Relaxed structures from a DFT study of Gd on W's site in WO3 (P21/c)

They can include metastable forms and reference structures, such as a clean host or a free molecule. Learned potentials proposed many of the starting structures, and made any amorphous part.

A periodic cell (GdO48W15, charge -3), relaxed in r2SCAN:
64
Lattice="0 -10.3897 0 10.5708 0 0.0118 5.0934 -5.1948 7.7434" pbc="T T T"
O 3.883 -6.888 0.03
O 9.329 -6.895 0.023
O 4.081 -1.728 0.005
O 2.474 -10.873 1.456
O 9.989 -10.247 1.515
O 7.699 -5.339 1.59
O 5.025 -4.928 1.614
O 4.964 -10.128 1.723
W 6.527 -9.226 1.677
Gd 1.233 -9.094 1.671
O 2.385 -5.469 1.708
O 10.273 -4.912 1.696
W 1.272 -4.023 1.675
W 6.529 -3.883 1.734
O 7.568 -10.674 1.769
O 5.587 -7.489 2.127
W 3.82 -11.78 2.211
W 9.301 -11.752 2.231
O 8.095 -8.037 2.177
W 4.017 -6.556 2.247
W 9.116 -6.532 2.247
O 8.106 -2.794 2.233
O 10.837 -2.373 2.181
O 5.484 -2.329 2.191
O 2.857 -2.95 2.268
O 3.028 -8 2.43
O 10.714 -7.297 2.375
O 6.492 -9.394 3.83
O 6.506 -4.251 3.796
O 11.776 -4.249 3.847
O 3.737 -11.274 3.911
O 9.319 -11.298 3.946
O 8.949 -6.087 3.946
O 4.017 -6.048 3.942
O 11.78 -9.615 4.007
O 4.849 -13.169 5.349
O 7.672 -12.76 5.32
O 10.193 -8.006 5.493
O 12.905 -7.612 5.483
W 6.448 -14.095 5.581
O 10.212 -13.22 5.599
O 12.858 -12.798 5.574
W 6.456 -9.028 5.551
W 11.736 -8.994 5.637
O 4.923 -8.021 5.555
O 7.585 -7.616 5.582
W 11.748 -3.841 5.562
O 5.356 -10.607 6.026
O 7.944 -10.234 6.026
O 10.638 -5.419 6.018
W 9.135 -11.632 6.075
W 14.412 -11.628 6.068
W 9.111 -6.414 6.071
W 14.443 -6.421 6.075
O 5.344 -5.384 6.126
O 7.949 -5.03 6.118
O 13.234 -5.036 6.052
O 10.61 -10.588 6.223
O 13.242 -10.231 6.184
O 6.416 -13.671 7.356
O 11.706 -14.039 7.686
O 6.447 -8.812 7.693
O 11.704 -8.652 7.724
O 14.307 -6.934 7.746

A periodic cell (GdO48W15, charge -1), relaxed in r2SCAN:
64
Lattice="0 -10.3897 0 10.5708 0 0.0118 5.0934 -5.1948 7.7434" pbc="T T T"
O 4.1 -1.721 0.031
O 9.218 -6.72 0.103
O 10.038 -10.272 1.514
Gd 1.21 -9.036 1.527
O 5.02 -4.903 1.549
O 2.519 -10.805 1.595
O 7.662 -5.312 1.618
W 6.527 -3.847 1.565
W 6.544 -9.228 1.696
O 2.394 -5.45 1.686
W 1.268 -4.026 1.684
O 7.602 -10.663 1.759
O 4.99 -10.145 1.811
O 10.265 -4.91 1.771
O 5.585 -7.492 2.137
W 9.305 -11.768 2.214
O 8.075 -8.005 2.195
W 4.041 -6.536 2.221
O 2.879 -2.945 2.241
O 8.092 -2.812 2.174
O 10.843 -2.381 2.204
O 5.528 -2.337 2.16
W 3.85 -11.797 2.259
O 2.99 -7.951 2.294
W 9.097 -6.507 2.29
O 10.667 -7.336 2.389
O 6.45 -4.306 3.786
O 9.28 -11.334 3.936
O 11.79 -9.55 3.858
O 6.544 -9.387 3.859
O 4.027 -6.052 3.928
O 11.846 -4.242 3.88
O 3.877 -11.482 4.025
O 8.918 -6.057 4.004
O 7.714 -12.864 5.337
O 10.171 -8.018 5.433
O 12.897 -7.573 5.399
W 11.774 -8.967 5.498
O 4.91 -8.053 5.52
W 6.697 -3.935 5.473
O 10.278 -13.206 5.577
O 12.955 -12.816 5.635
W 6.459 -9.033 5.575
W 11.793 -3.849 5.591
O 7.573 -7.587 5.657
O 4.993 -13.325 5.969
W 9.202 -11.599 6.04
O 7.963 -10.254 6.016
O 10.638 -5.437 6.015
W 14.358 -11.534 6.135
O 5.365 -10.623 6.052
O 10.676 -10.568 6.13
O 13.267 -10.121 6.121
W 9.188 -6.518 6.078
W 14.491 -6.429 6.057
O 5.436 -5.446 6.128
O 13.273 -5.048 6.074
O 7.991 -4.986 6.26
O 5.907 -13.411 7.145
O 11.692 -8.609 7.593
O 11.685 -14.063 7.698
O 9.045 -12.061 7.731
O 6.405 -8.826 7.699
O 14.333 -6.954 7.717

A periodic cell (GdO48W15, charge -2, atomic moments summing to 1 μB), relaxed in r2SCAN:
64
Lattice="0 -10.3897 0 10.5708 0 0.0118 5.0934 -5.1948 7.7434" pbc="T T T"
O 4.12 -1.714 0.046
O 9.216 -6.728 0.123
O 10.042 -10.251 1.517
Gd 1.211 -9.01 1.526
O 2.509 -10.792 1.583
O 7.656 -5.307 1.619
O 5.015 -4.892 1.554
W 6.525 -3.83 1.579
O 7.602 -10.658 1.736
W 6.547 -9.216 1.694
O 2.39 -5.45 1.676
W 1.269 -4.017 1.685
O 4.989 -10.132 1.799
O 10.26 -4.899 1.771
O 5.591 -7.482 2.148
W 9.305 -11.753 2.204
O 8.079 -8.002 2.196
W 4.043 -6.525 2.214
O 2.878 -2.934 2.221
O 8.096 -2.804 2.17
O 10.843 -2.369 2.206
O 5.525 -2.327 2.187
W 3.844 -11.777 2.25
O 2.999 -7.949 2.287
W 9.093 -6.494 2.292
O 10.668 -7.319 2.403
O 11.802 -9.537 3.84
O 6.549 -9.404 3.841
O 6.461 -4.298 3.781
O 9.253 -11.322 3.921
O 4.01 -6.041 3.917
O 11.857 -4.251 3.857
O 3.849 -11.459 4.008
O 8.9 -6.044 4
O 7.744 -12.9 5.382
O 10.228 -7.961 5.425
O 12.932 -7.593 5.436
W 11.756 -9.02 5.5
O 4.974 -8.01 5.522
W 6.663 -3.993 5.488
O 10.345 -13.145 5.565
O 12.976 -12.827 5.641
W 6.462 -9.129 5.573
W 11.778 -3.954 5.588
O 7.613 -7.633 5.671
O 5.03 -13.276 5.983
W 9.187 -11.676 6.033
O 5.322 -10.61 6.02
O 7.949 -10.276 6.019
W 14.468 -6.495 6.048
O 10.625 -5.407 5.989
W 14.292 -11.587 6.145
O 10.633 -10.523 6.1
W 9.13 -6.562 6.084
O 5.429 -5.428 6.091
O 13.291 -5.038 6.072
O 13.247 -10.127 6.155
O 7.987 -4.997 6.282
O 5.93 -13.393 7.16
O 11.684 -8.591 7.614
O 11.687 -14.046 7.701
O 9.067 -12.066 7.745
O 6.401 -8.828 7.7
O 14.349 -6.949 7.732

A periodic cell (GdO120W39, charge -3), relaxed in r2SCAN:
160
Lattice="5.0934 -10.3897 7.7434 -10.3788 -5.1948 -7.7494 5.4774 -10.3897 -7.7316" pbc="T T T"
Gd -3.661 -14.325 -13.757
O -1.052 -16.585 -11.559
O -6.49 -11.265 -11.529
O -3.716 -14.746 -11.446
O -2.583 -18.009 -9.953
W 1.541 -14.191 -9.966
O 0.018 -18.422 -9.929
O -5.283 -13.179 -9.893
O 0.008 -13.201 -9.928
O -2.574 -12.793 -9.923
W -3.748 -14.181 -9.797
O 0.466 -15.813 -9.46
O -4.853 -10.602 -9.452
W -1.06 -22.008 -9.413
O -2.233 -20.6 -9.387
W -1.061 -16.798 -9.421
W -6.379 -11.604 -9.398
W -1.058 -11.595 -9.405
O 0.474 -10.6 -9.373
O -7.548 -10.202 -9.357
O -2.222 -10.21 -9.45
O -4.851 -15.801 -9.291
O -2.209 -15.409 -9.328
O 1.533 -19.19 -7.793
O 1.507 -13.985 -7.828
O -3.775 -8.791 -7.842
O -6.335 -6.916 -7.761
O -1.081 -22.455 -7.715
O -1.075 -17.26 -7.719
O -3.763 -13.928 -7.69
O 4.142 -12.093 -7.733
O -6.416 -12.037 -7.694
O -1.151 -12.01 -7.702
O -7.871 -5.677 -6.203
O -0.118 -20.517 -6.072
W 1.445 -19.603 -6.083
O -2.658 -15.804 -6.082
O 2.58 -15.807 -6.059
O -0.074 -15.382 -6.065
O 5.184 -15.369 -6.06
W 1.48 -14.328 -6.099
O -5.384 -10.179 -6.109
O 4.866 -10.237 -6.132
O -0.141 -10.118 -6.1
W 1.441 -9.21 -6.078
W -3.879 -9.141 -6.116
O -5.333 -5.008 -6.052
O 2.612 -21.011 -6.031
O 2.445 -10.687 -5.991
O -2.701 -10.575 -6.034
W -3.831 -14.431 -5.942
O -2.293 -18.37 -5.592
O 2.993 -18.406 -5.558
O 0.415 -17.98 -5.562
W -1.107 -16.964 -5.564
O 2.941 -13.228 -5.595
O 0.345 -12.766 -5.633
O -2.285 -7.996 -5.587
O -4.846 -7.593 -5.62
O 0.38 -7.551 -5.585
W -1.23 -22.126 -5.477
W 4.101 -16.969 -5.545
O -2.312 -13.152 -5.499
O -4.945 -12.762 -5.513
O 5.677 -12.793 -5.525
W -6.442 -11.762 -5.532
W 4.165 -11.756 -5.518
W -1.187 -11.74 -5.541
O -7.518 -8.166 -5.497
O 2.966 -8.003 -5.54
W -6.526 -6.631 -5.549
W -1.158 -6.584 -5.545
O 3.217 -23.575 -5.354
O 0.337 -22.914 -5.349
O -3.874 -14.656 -3.975
O 1.423 -19.846 -3.936
O -1.189 -16.576 -3.852
O 6.682 -14.667 -3.904
O 1.383 -14.612 -3.936
O -6.552 -11.259 -3.85
O -3.89 -9.428 -3.937
O 1.363 -9.408 -3.915
O -3.9 -4.221 -3.943
O 4.2 -21.65 -3.797
O 4.073 -16.577 -3.828
O 4.082 -11.393 -3.784
O -1.116 -11.299 -3.838
O -1.211 -6.192 -3.824
O -5.503 -13.148 -2.386
O -2.716 -12.751 -2.416
O -0.168 -18.412 -2.263
W 1.344 -19.404 -2.232
W 6.649 -19.412 -2.192
O 5.11 -18.412 -2.154
O -2.772 -18.01 -2.217
O 2.51 -18.009 -2.205
O 7.785 -17.991 -2.192
W 1.348 -14.215 -2.224
W 6.647 -14.217 -2.204
W -3.936 -14.087 -2.151
O -0.172 -13.207 -2.182
O 5.117 -13.209 -2.184
O 2.505 -12.823 -2.195
W -3.938 -9.019 -2.232
W 1.344 -9.023 -2.2
O -0.178 -8.014 -2.156
O -2.78 -7.614 -2.206
O 2.502 -7.615 -2.19
W 1.358 -3.817 -2.218
O -0.175 -2.82 -2.227
O -2.785 -2.417 -2.238
O 8.152 -20.606 -1.7
W -1.25 -16.798 -1.697
W 4.033 -16.813 -1.673
O -5.031 -15.788 -1.721
O 0.294 -15.819 -1.711
O 5.555 -15.809 -1.679
O -2.392 -15.416 -1.736
O 2.878 -15.413 -1.721
W -1.26 -11.614 -1.69
W 4.034 -11.62 -1.656
O -5.014 -10.612 -1.698
O -2.413 -10.211 -1.712
O 2.86 -10.223 -1.71
W -1.267 -6.412 -1.683
O 0.254 -5.407 -1.693
O -2.423 -5.012 -1.72
O 0.273 -10.599 -1.647
O -3.936 -13.783 -0.378
O 1.324 -13.996 -0.071
O 6.567 -13.914 -0.066
O 1.386 -8.731 -0.057
O 6.653 -19.174 -0.044
O 3.96 -17.199 0.04
O 3.912 -12.065 0.047
O -1.361 -12.045 0.012
O -1.338 -6.816 0.028
O 1.296 -3.537 -0.042
O 7.671 -15.746 1.604
W 1.24 -14.381 1.648
W 6.534 -14.331 1.643
O -0.253 -10.113 1.602
W 1.276 -9.142 1.65
O 2.359 -5.445 1.619
O 2.432 -15.769 1.692
O 5.018 -15.346 1.692
O 2.409 -10.576 1.694
O 5.003 -10.197 1.655
W 1.258 -4.007 1.655
O 0.299 -12.698 2.12
O 0.181 -7.554 2.145
O 2.812 -13.206 2.204
O 5.478 -12.748 2.19
W 3.915 -11.78 2.201
W -1.28 -11.745 2.237
O 2.78 -7.981 2.235
O 6.528 -14.633 3.822
O 1.189 -9.423 3.825
O 3.868 -11.355 3.905
W 3.863 -11.608 6.058

A periodic cell (GdO120W39, charge -1), relaxed in r2SCAN:
160
Lattice="5.0934 -10.3897 7.7434 -10.3788 -5.1948 -7.7494 5.4774 -10.3897 -7.7316" pbc="T T T"
O -1.078 -16.519 -11.578
O -3.728 -14.666 -11.65
O -6.465 -11.242 -11.508
W -3.75 -14.161 -9.989
W 1.607 -14.205 -9.963
O -5.282 -13.153 -9.966
O -2.569 -12.762 -10.016
O -0.012 -18.38 -9.939
O -2.619 -17.945 -9.943
O 0.025 -13.208 -9.932
O 0.47 -15.782 -9.48
O -2.241 -20.519 -9.405
W -1.067 -16.748 -9.439
O -4.838 -15.748 -9.402
O -2.227 -15.353 -9.431
W -0.996 -11.674 -9.431
W -6.359 -11.57 -9.398
O -4.828 -10.591 -9.434
O 0.474 -10.592 -9.386
O -7.523 -10.165 -9.367
O -2.188 -10.207 -9.446
W -1.127 -21.909 -9.35
O 1.5 -19.155 -7.787
O 1.513 -13.963 -7.822
O -3.749 -13.88 -7.831
O -3.792 -8.776 -7.819
O -1.091 -17.165 -7.729
O 4.142 -12.07 -7.723
O -6.414 -12.002 -7.693
O -1.154 -12.028 -7.724
O -6.28 -6.944 -7.744
O -1.207 -22.304 -7.644
O -7.839 -5.579 -6.281
Gd 1.41 -24.633 -6.242
W 1.437 -19.573 -6.077
O -2.661 -15.731 -6.109
W -3.822 -14.35 -6.14
W 1.487 -14.299 -6.093
O 4.906 -10.218 -6.139
O -0.144 -10.115 -6.086
W 1.434 -9.185 -6.071
W -3.883 -9.104 -6.087
O 2.602 -20.973 -6.043
O -0.122 -20.474 -6.024
O 2.593 -15.772 -6.048
O 5.201 -15.362 -6.035
O -0.072 -15.344 -6.038
O 2.462 -10.643 -6.002
O -2.703 -10.546 -6.032
O -5.385 -10.163 -6.036
O -2.303 -18.31 -5.618
W -1.111 -16.918 -5.552
O 2.931 -13.183 -5.587
O -4.912 -12.759 -5.589
O 0.326 -12.743 -5.629
O -2.302 -7.96 -5.581
O -4.874 -7.564 -5.599
O 0.366 -7.537 -5.572
W -6.537 -6.57 -5.56
W -1.253 -22.097 -5.463
O 2.983 -18.371 -5.549
O 0.397 -17.938 -5.537
W 4.1 -16.948 -5.524
O -2.342 -13.139 -5.528
O 5.662 -12.779 -5.519
W -6.422 -11.761 -5.504
W -1.197 -11.716 -5.541
W 4.167 -11.721 -5.517
O -7.551 -8.084 -5.494
O 2.939 -7.97 -5.513
W -1.159 -6.553 -5.532
O 3.167 -23.542 -5.429
O 0.311 -22.912 -5.413
O -3.925 -14.677 -3.985
O 1.464 -19.836 -3.914
O 1.392 -14.573 -3.919
O 6.667 -14.615 -3.882
O -3.891 -9.395 -3.911
O 1.36 -9.396 -3.903
O -3.853 -4.193 -3.943
O 4.187 -21.647 -3.806
O 4.072 -16.557 -3.806
O -1.232 -16.545 -3.829
O -6.423 -11.44 -3.759
O -1.158 -11.315 -3.828
O 4.058 -11.338 -3.792
O -1.226 -6.17 -3.811
O -2.716 -12.824 -2.393
O -0.149 -18.445 -2.251
W -3.679 -14.34 -2.281
W 1.488 -19.478 -2.199
W 6.66 -19.395 -2.179
O 2.521 -17.994 -2.186
O 7.863 -17.999 -2.174
O -2.789 -17.948 -2.153
W 1.355 -14.162 -2.212
W 6.596 -14.129 -2.194
O -0.186 -13.192 -2.173
O 5.064 -13.165 -2.208
O 2.489 -12.761 -2.19
W -3.964 -8.984 -2.208
W 1.35 -8.978 -2.199
O -0.204 -8.005 -2.165
O -2.797 -7.591 -2.167
O 2.486 -7.574 -2.192
W 1.36 -3.79 -2.193
O -0.184 -2.815 -2.2
O -2.772 -2.389 -2.232
O 5.15 -18.369 -2.146
O -5.404 -13.3 -1.793
O 8.17 -20.592 -1.679
W -1.107 -16.971 -1.703
W 4.043 -16.765 -1.661
O -4.967 -15.819 -1.677
O 0.274 -15.806 -1.706
O 5.554 -15.761 -1.665
O 2.866 -15.386 -1.71
W -1.253 -11.577 -1.685
W 4.023 -11.552 -1.67
O -5.038 -10.585 -1.662
O -2.443 -10.217 -1.714
O 2.85 -10.165 -1.681
W -1.245 -6.414 -1.672
O 0.268 -5.397 -1.701
O -2.406 -4.991 -1.706
O -2.358 -15.386 -1.635
O 0.26 -10.579 -1.639
O -4.517 -13.457 -0.626
O 1.332 -13.956 -0.076
O 6.539 -13.885 -0.068
O 1.353 -8.69 -0.058
O 6.642 -19.15 -0.037
O 3.97 -17.165 0.047
O -1.377 -12.031 0.013
O 3.957 -11.995 0.031
O -1.314 -6.793 0.041
O 1.312 -3.562 -0.017
W 1.257 -14.346 1.644
O -0.256 -10.101 1.601
O 5.02 -10.138 1.605
W 1.259 -9.114 1.645
O 2.446 -15.728 1.686
O 7.658 -15.688 1.662
O -0.218 -15.361 1.689
O 5.015 -15.309 1.726
W 6.519 -14.281 1.652
O 2.418 -10.53 1.683
O 2.401 -5.411 1.731
W 1.261 -3.987 1.691
O 0.284 -12.683 2.131
O 2.822 -13.143 2.192
O 5.482 -12.691 2.192
W -1.288 -11.731 2.225
W 3.923 -11.72 2.203
O 2.794 -7.962 2.222
O 0.181 -7.54 2.172
O 6.542 -14.553 3.841
O 1.208 -9.397 3.84
O 3.898 -11.299 3.912
W 3.875 -11.592 6.074

A periodic cell (GdO120W39, charge -2, atomic moments summing to 1 μB), relaxed in r2SCAN:
160
Lattice="5.0934 -10.3897 7.7434 -10.3788 -5.1948 -7.7494 5.4774 -10.3897 -7.7316" pbc="T T T"
O -3.728 -14.682 -11.66
O -1.088 -16.531 -11.584
O -6.461 -11.259 -11.509
W 1.616 -14.259 -9.958
W -3.739 -14.241 -9.983
O -5.238 -13.139 -9.951
O -2.541 -12.801 -9.994
O 0.03 -18.372 -9.934
O -2.598 -17.983 -9.925
O 0.079 -13.181 -9.933
O 0.438 -15.768 -9.488
O -2.258 -20.544 -9.38
W -1.073 -16.816 -9.439
O -4.873 -15.743 -9.417
O -2.242 -15.39 -9.435
W -1.026 -11.728 -9.435
W -6.359 -11.637 -9.403
O -4.842 -10.581 -9.442
O -7.526 -10.192 -9.367
O -2.189 -10.224 -9.431
W -1.161 -21.956 -9.344
O 1.502 -19.169 -7.776
O 1.514 -13.97 -7.816
O -3.739 -13.895 -7.823
O -3.797 -8.782 -7.81
O -1.081 -17.189 -7.72
O 4.147 -12.086 -7.716
O -6.405 -12.018 -7.688
O -1.141 -12.049 -7.718
O -6.259 -6.968 -7.73
O -1.211 -22.331 -7.631
Gd 1.413 -24.644 -6.255
O -7.843 -5.599 -6.285
W 1.442 -19.584 -6.067
O 2.595 -15.783 -6.056
O -2.656 -15.749 -6.109
W -3.815 -14.363 -6.134
W 1.487 -14.309 -6.09
O 4.906 -10.225 -6.144
O -0.143 -10.123 -6.082
W 1.437 -9.192 -6.067
W -3.883 -9.113 -6.08
O -5.312 -4.983 -6.052
O 2.604 -20.986 -6.046
O -0.121 -20.486 -6.017
O -0.07 -15.356 -6.036
O 5.2 -15.373 -6.036
O 2.462 -10.654 -6.007
O -2.702 -10.56 -6.037
O -5.386 -10.173 -6.033
O -2.303 -18.324 -5.611
O 2.933 -13.194 -5.583
O -4.909 -12.772 -5.582
O 0.33 -12.754 -5.618
O -2.3 -7.974 -5.581
O -4.868 -7.578 -5.578
O 0.367 -7.547 -5.557
W -6.534 -6.581 -5.563
W -1.248 -22.106 -5.465
O 2.983 -18.383 -5.545
O 0.399 -17.951 -5.523
W 4.099 -16.955 -5.522
W -1.11 -16.93 -5.544
O -2.338 -13.152 -5.525
O 5.663 -12.788 -5.51
W -6.42 -11.772 -5.499
W -1.196 -11.724 -5.54
W 4.167 -11.73 -5.517
O -7.546 -8.099 -5.495
O 2.937 -7.981 -5.504
W -1.159 -6.563 -5.528
O 3.167 -23.555 -5.438
O 0.31 -22.931 -5.414
O -3.912 -14.695 -3.986
O 1.476 -19.855 -3.912
O 1.398 -14.598 -3.923
O 6.671 -14.637 -3.886
O -3.882 -9.423 -3.912
O 1.367 -9.425 -3.902
O -3.84 -4.221 -3.944
O 4.171 -21.66 -3.807
O 4.064 -16.559 -3.811
O -1.24 -16.549 -3.826
O -6.427 -11.45 -3.758
O -1.167 -11.324 -3.83
O 4.045 -11.337 -3.798
O -1.241 -6.18 -3.81
O -2.704 -12.86 -2.372
O -0.112 -18.423 -2.255
W -3.696 -14.387 -2.271
W 1.48 -19.53 -2.191
W 6.661 -19.471 -2.173
O 2.545 -18.02 -2.164
O 7.877 -18.018 -2.164
W 1.37 -14.238 -2.207
W 6.587 -14.186 -2.189
O -0.149 -13.18 -2.168
O 5.095 -13.149 -2.222
O 2.504 -12.79 -2.182
W -3.948 -9.055 -2.2
W 1.36 -9.031 -2.192
O -0.166 -7.991 -2.169
O -2.776 -7.632 -2.154
O 2.51 -7.608 -2.183
W 1.38 -3.86 -2.185
O -0.133 -2.797 -2.198
O -2.737 -2.423 -2.222
O 5.19 -18.342 -2.144
O -2.754 -17.986 -2.142
O -5.38 -13.286 -1.784
O 5.548 -20.964 -1.657
O 8.171 -20.606 -1.68
W -1.13 -17.004 -1.693
W 4.03 -16.838 -1.663
O -4.975 -15.813 -1.687
O 0.257 -15.795 -1.71
O 5.524 -15.741 -1.67
O 2.863 -15.405 -1.71
W -1.254 -11.641 -1.686
W 3.994 -11.612 -1.671
O -5.071 -10.582 -1.67
O -2.458 -10.256 -1.709
O 2.836 -10.191 -1.667
W -1.258 -6.471 -1.667
O 0.244 -5.391 -1.704
O -2.414 -5.022 -1.692
O -2.361 -15.407 -1.612
O 0.232 -10.571 -1.643
O -4.499 -13.452 -0.617
O 1.334 -13.96 -0.065
O 6.53 -13.889 -0.055
O 1.35 -8.697 -0.051
O 6.644 -19.155 -0.028
O -1.363 -12.055 0.023
O 3.963 -12.022 0.037
O 1.32 -3.577 -0.008
O 3.981 -17.182 0.057
O -1.306 -6.823 0.051
W 1.26 -14.357 1.649
O 5.024 -10.151 1.606
O -0.256 -10.113 1.603
O 2.446 -15.744 1.679
O 7.657 -15.7 1.66
O 5.012 -15.32 1.736
W 6.519 -14.291 1.661
O 2.418 -10.543 1.675
W 1.259 -9.123 1.651
O 2.399 -5.428 1.738
W 1.264 -3.999 1.697
O 0.285 -12.695 2.149
O 2.825 -13.156 2.197
O 5.483 -12.701 2.208
W -1.286 -11.742 2.226
W 3.924 -11.727 2.205
O 2.798 -7.978 2.222
O 0.183 -7.55 2.183
O 6.545 -14.58 3.84
O 1.211 -9.42 3.834
O 3.889 -11.3 3.91
W 3.869 -11.648 6.071

A periodic cell (GdO48W15, charge -1), relaxed in r2SCAN:
64
Lattice="0 -10.3897 0 10.5708 0 0.0118 5.0934 -5.1948 7.7434" pbc="T T T"
O 3.972 -6.944 0.039
O 6.508 -3.437 0.036
O 9.236 -1.79 0.032
O 9.241 -6.898 0.059
O 3.999 -1.553 0.077
O 2.277 -10.706 1.574
O 10.056 -10.352 1.585
O 7.597 -5.38 1.578
W 6.603 -9.243 1.698
Gd 11.615 -8.852 1.746
O 2.51 -5.465 1.698
O 4.996 -4.938 1.662
W 1.532 -3.947 1.732
O 7.569 -10.738 1.763
O 4.922 -10.039 1.77
O 10.491 -5.357 1.766
W 6.344 -3.693 1.81
W 9.289 -11.844 2.213
W 3.747 -11.462 2.182
O 8.23 -8.182 2.17
O 5.686 -7.522 2.172
O 10.838 -6.71 2.219
W 8.834 -6.465 2.196
O 8.031 -2.868 2.229
O 2.883 -2.838 2.18
O 10.707 -2.652 2.172
O 5.384 -2.22 2.229
O 3.03 -8.032 2.322
W 4.088 -6.617 2.252
O 6.538 -9.438 3.842
O 11.887 -4.29 3.823
O 6.435 -4.225 3.787
O 9.306 -11.417 3.925
O 3.64 -11.201 3.915
O 8.821 -6.149 3.914
O 11.68 -9.462 3.987
O 4.01 -6.159 3.951
O 4.794 -13.123 5.329
O 7.622 -12.766 5.374
W 6.356 -14.064 5.591
O 10.235 -13.281 5.6
O 12.824 -12.814 5.598
W 6.555 -9.16 5.582
O 4.933 -8.088 5.587
O 10.114 -7.984 5.581
O 12.856 -7.607 5.558
W 11.858 -3.973 5.561
W 11.652 -8.961 5.666
O 7.546 -7.633 5.662
O 5.293 -10.62 6.049
O 7.945 -10.293 6.021
O 10.582 -5.427 5.952
O 13.237 -5.085 6.048
W 9.223 -11.791 6.068
W 14.324 -11.606 6.1
W 14.525 -6.578 6.08
W 9.02 -6.375 6.103
O 5.31 -5.403 6.103
O 7.894 -4.992 6.08
O 10.587 -10.603 6.185
O 13.169 -10.213 6.197
O 6.31 -13.713 7.38
O 11.72 -14.099 7.715
O 6.448 -8.872 7.744

A periodic cell (GdO48W15, charge -1), relaxed in HSE06:
64
Lattice="0 -10.3897 0 10.5708 0 0.0118 5.0934 -5.1948 7.7434" pbc="T T T"
O 4.106 -1.67 0.024
O 9.232 -6.679 0.09
O 10.044 -10.297 1.54
Gd 1.208 -9.041 1.515
O 2.561 -10.778 1.633
O 7.691 -5.28 1.65
O 5.057 -4.925 1.573
W 6.533 -3.845 1.565
W 6.542 -9.233 1.701
O 2.424 -5.417 1.734
W 1.267 -4.035 1.688
O 7.626 -10.63 1.812
O 5.024 -10.174 1.842
O 10.293 -4.931 1.804
O 5.566 -7.518 2.11
O 8.069 -2.781 2.141
O 5.511 -2.358 2.126
W 9.306 -11.775 2.213
O 8.046 -7.973 2.161
W 4.052 -6.535 2.223
O 2.857 -2.918 2.21
O 10.82 -2.406 2.173
W 3.855 -11.806 2.263
O 2.986 -7.919 2.258
W 9.085 -6.507 2.296
O 10.632 -7.345 2.368
O 6.446 -4.264 3.786
O 9.286 -11.392 3.932
O 11.769 -9.515 3.865
O 6.537 -9.331 3.87
O 4.049 -6.094 3.926
O 11.839 -4.186 3.892
O 3.893 -11.543 4.024
O 8.908 -6.096 4.006
O 7.733 -12.896 5.374
O 12.918 -7.607 5.423
W 11.773 -8.968 5.495
O 10.194 -7.991 5.468
W 6.693 -3.938 5.467
O 10.307 -13.176 5.621
W 6.461 -9.029 5.579
O 4.936 -8.028 5.567
W 11.794 -3.84 5.596
O 12.988 -12.849 5.673
O 7.602 -7.624 5.695
O 5.032 -13.295 5.977
W 9.197 -11.593 6.037
O 5.335 -10.601 6.015
O 7.932 -10.289 5.977
O 10.601 -5.401 5.988
O 13.239 -5.081 6.031
W 14.359 -11.535 6.128
O 10.641 -10.541 6.101
O 13.23 -10.165 6.074
W 9.194 -6.514 6.075
W 14.482 -6.424 6.051
O 5.396 -5.411 6.098
O 7.948 -5.027 6.217
O 5.898 -13.437 7.125
O 11.701 -8.658 7.597
O 11.689 -14.115 7.707
O 9.047 -12.008 7.726
O 6.408 -8.881 7.708
O 14.325 -6.907 7.71

A periodic cell (GdO48W15, charge -2, net moment 1 μB), relaxed in HSE06:
64
Lattice="0 -10.3897 0 10.5708 0 0.0118 5.0934 -5.1948 7.7434" pbc="T T T"
O 4.126 -1.665 0.041
O 9.229 -6.686 0.111
O 10.045 -10.275 1.545
Gd 1.208 -9.017 1.516
O 2.549 -10.768 1.618
O 5.051 -4.913 1.58
W 6.531 -3.829 1.581
W 6.544 -9.223 1.7
O 2.419 -5.418 1.725
O 7.683 -5.277 1.65
W 1.267 -4.028 1.69
O 7.624 -10.628 1.79
O 5.02 -10.163 1.833
O 10.285 -4.92 1.808
O 5.574 -7.508 2.121
O 8.074 -2.776 2.136
W 9.307 -11.762 2.202
O 8.05 -7.974 2.164
O 2.998 -7.919 2.244
W 4.056 -6.524 2.214
O 2.855 -2.911 2.188
O 10.821 -2.394 2.174
O 5.508 -2.349 2.154
W 3.848 -11.788 2.253
W 9.079 -6.495 2.299
O 10.632 -7.328 2.385
O 11.786 -9.5 3.848
O 6.461 -4.253 3.782
O 9.26 -11.383 3.915
O 6.54 -9.35 3.853
O 4.032 -6.086 3.913
O 11.848 -4.194 3.869
O 3.864 -11.52 4.004
O 8.885 -6.084 4.001
O 7.765 -12.933 5.418
W 11.755 -9.015 5.497
O 10.265 -7.921 5.457
O 12.962 -7.63 5.46
W 6.658 -3.99 5.483
O 10.376 -13.11 5.613
W 6.465 -9.131 5.575
O 5.01 -7.977 5.571
W 11.774 -3.954 5.591
O 13.008 -12.862 5.681
O 7.651 -7.679 5.708
O 5.075 -13.238 5.991
W 9.19 -11.67 6.029
O 5.284 -10.583 5.982
O 7.915 -10.315 5.977
W 14.465 -6.492 6.042
O 10.581 -5.361 5.958
O 13.256 -5.073 6.029
W 14.29 -11.593 6.139
O 10.592 -10.486 6.065
O 13.206 -10.175 6.108
W 9.13 -6.56 6.084
O 5.385 -5.383 6.058
O 7.94 -5.041 6.239
O 5.922 -13.41 7.144
O 11.69 -8.642 7.62
O 11.687 -14.1 7.713
O 9.073 -12.007 7.738
O 6.399 -8.887 7.712
O 14.344 -6.9 7.724
